Relaxed structures: HfSnGe2O8

Films of HfSnGe2O8 were cut with (010) or (100) faces. Each has the bulk's composition, and bare surfaces. Indices refer to the conventional cell of the ordered crystal (Imm2). On the tetragonal axes of the simpler crystal in which Sn and Hf aren't told apart, (010) is of the type {100} and (100) is of the type {100}. The in-plane lattice was held at the bulk's, and all atoms relaxed.

HfSnGe2O8 (Imm2), relaxed in HSE06:
{"group": "Imm2", "cell": {"a": 6.502, "b": 6.559, "c": 6.094}, "sites": [["Ge", "2a", 0, 0, 0.9959], ["Ge", "2b", 0, 0.5, 0.247], ["Hf", "2b", 0, 0.5, 0.7479], ["O", "4c", 0.1904, 0.5, 0.0198], ["O", "4c", 0.1953, 0.5, 0.4793], ["O", "4d", 0, 0.19, 0.7699], ["O", "4d", 0, 0.1926, 0.2341], ["Sn", "2a", 0, 0, 0.503]]}

HfSnGe2O8 (Imm2), relaxed in r2SCAN+D3(BJ):
{"group": "Imm2", "cell": {"a": 6.485, "b": 6.541, "c": 6.103}, "sites": [["Ge", "2a", 0, 0, 0.9959], ["Ge", "2b", 0, 0.5, 0.2467], ["Hf", "2b", 0, 0.5, 0.7474], ["O", "4c", 0.1905, 0.5, 0.0194], ["O", "4c", 0.196, 0.5, 0.4798], ["O", "4d", 0, 0.1905, 0.7702], ["O", "4d", 0, 0.1937, 0.2341], ["Sn", "2a", 0, 0, 0.503]]}

The (010) surface of HfSnGe2O8 (Imm2), 9.9 Å film, relaxed in HSE06:
36
Lattice="6.0937 0 0 0 6.5019 0 0 0 22.1126" pbc="T T F"
O 4.646 3.251 6.374
O 1.75 3.251 6.67
Ge 3.298 3.251 7.478
O 5.994 1.176 7.604
O 5.994 5.326 7.604
O 3.234 1.216 7.653
Sn 0.039 3.251 7.707
O 3.234 5.286 7.653
Hf 1.567 0 7.842
Ge 4.604 0 7.957
O 4.401 3.251 8.965
O 1.366 3.251 9.248
O 1.375 0 9.776
O 4.612 0 9.783
Sn 2.982 0 11.056
Ge 6.051 0 11.056
O 6.021 1.862 11.056
O 2.866 1.98 11.056
Ge 1.408 3.251 11.056
Hf 4.481 3.251 11.056
O 2.866 4.522 11.056
O 6.021 4.64 11.056
O 1.375 0 12.336
O 4.612 0 12.329
O 1.366 3.251 12.865
O 4.401 3.251 13.148
Ge 4.604 0 14.156
Hf 1.567 0 14.271
Sn 0.039 3.251 14.405
O 3.234 1.216 14.459
O 5.994 1.176 14.508
O 3.234 5.286 14.459
O 5.994 5.326 14.508
Ge 3.298 3.251 14.634
O 1.75 3.251 15.442
O 4.646 3.251 15.738

The (010) surface of HfSnGe2O8 (Imm2), 9.9 Å film, relaxed in PBEsol:
36
Lattice="6.1275 0 0 0 6.5162 0 0 0 22.1126" pbc="T T F"
O 4.629 3.258 6.376
O 1.742 3.258 6.632
Ge 3.279 3.258 7.511
O 6.026 1.176 7.588
O 6.026 5.34 7.588
O 3.229 1.22 7.666
Sn 0.024 3.258 7.69
O 3.229 5.296 7.666
Hf 1.567 0 7.843
Ge 4.621 0 7.947
O 4.44 3.258 8.985
O 1.429 3.258 9.214
O 1.387 0 9.774
O 4.653 0 9.784
Sn 3.012 0 11.056
Ge 6.095 0 11.056
O 6.077 1.879 11.056
O 2.908 1.989 11.056
Ge 1.441 3.258 11.056
Hf 4.533 3.258 11.056
O 2.908 4.527 11.056
O 6.077 4.638 11.056
O 1.387 0 12.339
O 4.653 0 12.328
O 1.429 3.258 12.899
O 4.44 3.258 13.128
Ge 4.621 0 14.166
Hf 1.567 0 14.269
O 3.229 1.22 14.447
Sn 0.024 3.258 14.422
O 3.229 5.296 14.447
O 6.026 1.176 14.524
O 6.026 5.34 14.524
Ge 3.279 3.258 14.602
O 1.742 3.258 15.48
O 4.629 3.258 15.737

The (010) surface of HfSnGe2O8 (Imm2), 9.9 Å film, relaxed in r2SCAN:
36
Lattice="6.1098 0 0 0 6.5038 0 0 0 22.1126" pbc="T T F"
O 4.641 3.252 6.374
O 1.75 3.252 6.657
Ge 3.294 3.252 7.489
O 6.006 1.178 7.604
O 6.006 5.326 7.604
O 3.234 1.22 7.664
Sn 0.034 3.252 7.702
O 3.234 5.284 7.664
Hf 1.566 0 7.842
Ge 4.612 0 7.956
O 4.419 3.252 8.974
O 1.391 3.252 9.237
O 1.379 0 9.775
O 4.631 0 9.784
Sn 2.995 0 11.056
Ge 6.071 0 11.056
O 6.048 1.866 11.056
O 2.882 1.982 11.056
Ge 1.424 3.252 11.056
Hf 4.505 3.252 11.056
O 2.882 4.521 11.056
O 6.048 4.638 11.056
O 1.379 0 12.338
O 4.631 0 12.329
O 1.391 3.252 12.876
O 4.419 3.252 13.139
Ge 4.612 0 14.156
Hf 1.566 0 14.271
O 3.234 1.22 14.448
Sn 0.034 3.252 14.411
O 3.234 5.284 14.448
O 6.006 1.178 14.508
O 6.006 5.326 14.508
Ge 3.294 3.252 14.624
O 1.75 3.252 15.456
O 4.641 3.252 15.739

The (010) surface of HfSnGe2O8 (Imm2), 9.9 Å film, relaxed in r2SCAN+D3(BJ):
36
Lattice="6.1024 0 0 0 6.4855 0 0 0 22.1126" pbc="T T F"
O 4.631 3.243 6.381
O 1.745 3.243 6.658
Ge 3.286 3.243 7.498
O 5.997 1.175 7.61
O 5.997 5.311 7.61
O 3.229 1.219 7.674
Sn 0.033 3.243 7.706
O 3.229 5.267 7.674
Hf 1.563 0 7.845
Ge 4.606 0 7.963
O 4.415 3.243 8.979
O 1.396 3.243 9.236
O 1.378 0 9.776
O 4.628 0 9.787
Sn 2.992 0 11.056
Ge 6.067 0 11.056
O 6.047 1.863 11.056
O 2.879 1.977 11.056
Ge 1.424 3.243 11.056
Hf 4.502 3.243 11.056
O 2.879 4.509 11.056
O 6.047 4.623 11.056
O 1.378 0 12.337
O 4.628 0 12.325
O 1.396 3.243 12.876
O 4.415 3.243 13.133
Ge 4.606 0 14.149
Hf 1.563 0 14.268
O 3.229 1.219 14.439
Sn 0.033 3.243 14.406
O 3.229 5.267 14.439
O 5.997 1.175 14.503
O 5.997 5.311 14.503
Ge 3.286 3.243 14.615
O 1.745 3.243 15.455
O 4.631 3.243 15.732

The (100) surface of HfSnGe2O8 (Imm2), 9.8 Å film, relaxed in HSE06:
36
Lattice="6.5595 0 0 0 6.0937 0 0 0 22.0629" pbc="T T F"
O 0 2.9 6.52
O 0 0.178 6.618
O 2.101 4.45 7.546
O 4.458 4.45 7.546
Hf 0 4.544 7.561
Ge 0 1.57 7.718
O 2.069 1.641 7.723
O 4.491 1.641 7.723
Sn 3.28 0.001 7.811
Ge 3.28 3.063 7.953
O 0 2.949 9.017
O 0 0.053 9.127
O 3.28 3.18 9.763
O 3.28 5.969 9.779
Ge 0 0.018 11.031
O 1.273 1.423 11.031
O 5.286 1.423 11.031
Hf 3.28 1.51 11.031
Sn 0 3.04 11.031
O 1.332 4.629 11.031
Ge 3.28 4.603 11.031
O 5.228 4.629 11.031
O 3.28 3.18 12.3
O 3.28 5.969 12.284
O 0 0.053 12.936
O 0 2.949 13.046
Ge 3.28 3.063 14.11
Sn 3.28 0.001 14.252
Ge 0 1.57 14.345
O 2.069 1.641 14.34
O 4.491 1.641 14.34
O 2.101 4.45 14.516
O 4.458 4.45 14.516
Hf 0 4.544 14.502
O 0 0.178 15.445
O 0 2.9 15.543

The (100) surface of HfSnGe2O8 (Imm2), 9.8 Å film, relaxed in PBEsol:
36
Lattice="6.5706 0 0 0 6.1275 0 0 0 22.0629" pbc="T T F"
O 0 2.922 6.511
O 0 0.17 6.602
O 2.095 4.469 7.526
O 4.476 4.469 7.526
Hf 0 4.571 7.553
Ge 0 1.576 7.713
O 2.062 1.65 7.706
O 4.509 1.65 7.706
Sn 3.285 6.126 7.798
Ge 3.285 3.079 7.941
O 0 2.982 9.011
O 0 0.044 9.114
O 3.285 3.19 9.763
O 3.285 6.014 9.777
Ge 0 0.018 11.031
O 1.28 1.429 11.031
O 5.29 1.429 11.031
Hf 3.285 1.522 11.031
Sn 0 3.056 11.031
Ge 3.285 4.632 11.031
O 1.336 4.658 11.031
O 5.235 4.658 11.031
O 3.285 3.19 12.3
O 3.285 6.014 12.286
O 0 0.044 12.949
O 0 2.982 13.052
Ge 3.285 3.079 14.122
Sn 3.285 6.126 14.265
Ge 0 1.576 14.35
O 2.062 1.65 14.357
O 4.509 1.65 14.357
O 2.095 4.469 14.537
O 4.476 4.469 14.537
Hf 0 4.571 14.509
O 0 0.17 15.461
O 0 2.922 15.552

The (100) surface of HfSnGe2O8 (Imm2), 9.8 Å film, relaxed in r2SCAN:
36
Lattice="6.5596 0 0 0 6.1098 0 0 0 22.0629" pbc="T T F"
O 0 2.909 6.515
O 0 0.177 6.611
O 2.096 4.457 7.545
O 4.464 4.457 7.545
Hf 0 4.557 7.555
Ge 0 1.575 7.716
O 2.061 1.647 7.724
O 4.498 1.647 7.724
Sn 3.28 0 7.804
Ge 3.28 3.071 7.953
O 0 2.963 9.015
O 0 0.049 9.124
O 3.28 3.187 9.764
O 3.28 5.987 9.777
Ge 0 0.018 11.031
O 1.275 1.425 11.031
O 5.285 1.425 11.031
Hf 3.28 1.514 11.031
Sn 0 3.049 11.031
O 1.334 4.644 11.031
Ge 3.28 4.618 11.031
O 5.226 4.644 11.031
O 3.28 3.187 12.299
O 3.28 5.987 12.286
O 0 0.049 12.939
O 0 2.963 13.048
Ge 3.28 3.071 14.11
Sn 3.28 0 14.258
Ge 0 1.575 14.347
O 2.061 1.647 14.338
O 4.498 1.647 14.338
O 2.096 4.457 14.518
O 4.464 4.457 14.518
Hf 0 4.557 14.508
O 0 0.177 15.452
O 0 2.909 15.548

The (100) surface of HfSnGe2O8 (Imm2), 9.8 Å film, relaxed in r2SCAN+D3(BJ):
36
Lattice="6.5413 0 0 0 6.1024 0 0 0 22.0629" pbc="T T F"
O 0 2.904 6.518
O 0 0.177 6.613
O 2.09 4.45 7.55
O 4.452 4.45 7.55
Hf 0 4.552 7.558
Ge 0 1.572 7.722
O 2.054 1.645 7.732
O 4.487 1.645 7.732
Sn 3.271 0 7.808
Ge 3.271 3.066 7.959
O 0 2.961 9.019
O 0 0.049 9.125
O 3.271 3.184 9.766
O 3.271 5.98 9.778
Ge 0 0.017 11.031
O 1.27 1.423 11.031
O 5.271 1.423 11.031
Hf 3.271 1.513 11.031
Sn 0 3.046 11.031
O 1.33 4.64 11.031
Ge 3.271 4.613 11.031
O 5.211 4.64 11.031
O 3.271 3.184 12.297
O 3.271 5.98 12.285
O 0 0.049 12.938
O 0 2.961 13.044
Ge 3.271 3.066 14.104
Sn 3.271 0 14.255
Ge 0 1.572 14.341
O 2.054 1.645 14.331
O 4.487 1.645 14.331
O 2.09 4.45 14.513
O 4.452 4.45 14.513
Hf 0 4.552 14.505
O 0 0.177 15.45
O 0 2.904 15.545
